Relaxed structures: Mo3IrPtAl3

The Ir and Pt atoms of Mo3IrPtAl3 were arranged in different patterns on the sites that they share. All patterns used one cell of 24 atoms with 6 of these sites, and the atoms and the lattice relaxed.

Mo3IrPtAl3 (R3), relaxed in r2SCAN:
{"group": "R3", "cell": {"a": 6.937, "c": 8.633}, "sites": [["Al", "9b", 0.0046, 0.2551, 0.2509], ["Ir", "3a", 0, 0, 0.0002], ["Mo", "9b", 0.0071, 0.7436, 0.7495], ["Pt", "3a", 0, 0, 0.4986]]}

Mo3IrPtAl3 (R3), relaxed in PBEsol:
{"group": "R3", "cell": {"a": 6.912, "c": 8.596}, "sites": [["Al", "9b", 0.0041, 0.2559, 0.2512], ["Ir", "3a", 0, 0, 0.999], ["Mo", "9b", 0.0072, 0.7422, 0.7492], ["Pt", "3a", 0, 0, 0.5001]]}

Mo3IrPtAl3 (R3), relaxed in r2SCAN+rVV10:
{"group": "R3", "cell": {"a": 6.921, "c": 8.609}, "sites": [["Al", "9b", 0.0045, 0.2548, 0.2509], ["Ir", "3a", 0, 0, 0.0002], ["Mo", "9b", 0.007, 0.7438, 0.7495], ["Pt", "3a", 0, 0, 0.4984]]}

Mo3IrPtAl3 (P3), P3 order with 58% unlike pairs, relaxed in PBEsol:
{"group": "P3", "cell": {"a": 6.936, "c": 8.581}, "sites": [["Al", "3d", 0.0673, 0.6539, 0.26], ["Al", "3d", 0.2703, 0.2589, 0.9112], ["Al", "3d", 0.4214, 0.338, 0.5831], ["Ir", "1a", 0, 0, 0.1655], ["Ir", "1a", 0, 0, 0.6754], ["Ir", "1b", "1/3", "2/3", 0.9972], ["Mo", "3d", 0.0053, 0.2434, 0.4215], ["Mo", "3d", 0.0795, 0.4017, 0.7467], ["Mo", "3d", 0.3789, 0.0454, 0.0845], ["Pt", "1b", "1/3", "2/3", 0.4958], ["Pt", "1c", "2/3", "1/3", 0.3261], ["Pt", "1c", "2/3", "1/3", 0.8461]]}

Mo3IrPtAl3 (P3), P3 order with 58% unlike pairs, relaxed in r2SCAN+rVV10:
{"group": "P3", "cell": {"a": 6.943, "c": 8.604}, "sites": [["Al", "3d", 0.0668, 0.4134, 0.7397], ["Al", "3d", 0.2708, 0.0122, 0.0894], ["Al", "3d", 0.4228, 0.0848, 0.4166], ["Ir", "1a", 0, 0, 0.3235], ["Ir", "1a", 0, 0, 0.8355], ["Ir", "1b", "1/3", "2/3", 0.0015], ["Mo", "3d", 0.0057, 0.7628, 0.5783], ["Mo", "3d", 0.0815, 0.6786, 0.2534], ["Mo", "3d", 0.38, 0.3335, 0.9155], ["Pt", "1b", "1/3", "2/3", 0.506], ["Pt", "1c", "2/3", "1/3", 0.1555], ["Pt", "1c", "2/3", "1/3", 0.6721]]}

Mo3IrPtAl3 (P3), P3 order with 50% unlike pairs, relaxed in r2SCAN:
{"group": "P3", "cell": {"a": 6.928, "c": 8.674}, "sites": [["Al", "3d", 0.0028, 0.7502, 0.9224], ["Al", "3d", 0.0814, 0.667, 0.2532], ["Al", "3d", 0.4197, 0.3416, 0.5783], ["Ir", "1a", 0, 0, 0.6765], ["Ir", "1b", "1/3", "2/3", 0.997], ["Ir", "1c", "2/3", "1/3", 0.8328], ["Mo", "3d", 0.0002, 0.2406, 0.4209], ["Mo", "3d", 0.0604, 0.3954, 0.754], ["Mo", "3d", 0.4145, 0.0718, 0.0783], ["Pt", "1a", 0, 0, 0.1589], ["Pt", "1b", "1/3", "2/3", 0.5062], ["Pt", "1c", "2/3", "1/3", 0.3348]]}

Mo3IrPtAl3 (P3), P3 order with 50% unlike pairs, relaxed in PBEsol:
{"group": "P3", "cell": {"a": 6.907, "c": 8.626}, "sites": [["Al", "3d", 0.0028, 0.2544, 0.0778], ["Al", "3d", 0.0802, 0.4136, 0.7464], ["Al", "3d", 0.4187, 0.0771, 0.4219], ["Ir", "1a", 0, 0, 0.3248], ["Ir", "1b", "1/3", "2/3", 0.004], ["Ir", "1c", "2/3", "1/3", 0.1661], ["Mo", "3d", 0.0004, 0.7588, 0.5789], ["Mo", "3d", 0.0592, 0.6653, 0.2463], ["Mo", "3d", 0.4129, 0.3425, 0.9217], ["Pt", "1a", 0, 0, 0.8398], ["Pt", "1b", "1/3", "2/3", 0.4924], ["Pt", "1c", "2/3", "1/3", 0.6667]]}

Mo3IrPtAl3 (P3), P3 order with 50% unlike pairs, relaxed in r2SCAN+rVV10:
{"group": "P3", "cell": {"a": 6.912, "c": 8.65}, "sites": [["Al", "3d", 0.0025, 0.7501, 0.922], ["Al", "3d", 0.0819, 0.6671, 0.2531], ["Al", "3d", 0.4193, 0.3409, 0.5789], ["Ir", "1a", 0, 0, 0.6761], ["Ir", "1b", "1/3", "2/3", 0.997], ["Ir", "1c", "2/3", "1/3", 0.8328], ["Mo", "3d", 0, 0.2414, 0.4206], ["Mo", "3d", 0.0614, 0.3962, 0.7538], ["Mo", "3d", 0.4145, 0.0722, 0.0787], ["Pt", "1a", 0, 0, 0.1592], ["Pt", "1b", "1/3", "2/3", 0.5059], ["Pt", "1c", "2/3", "1/3", 0.3349]]}
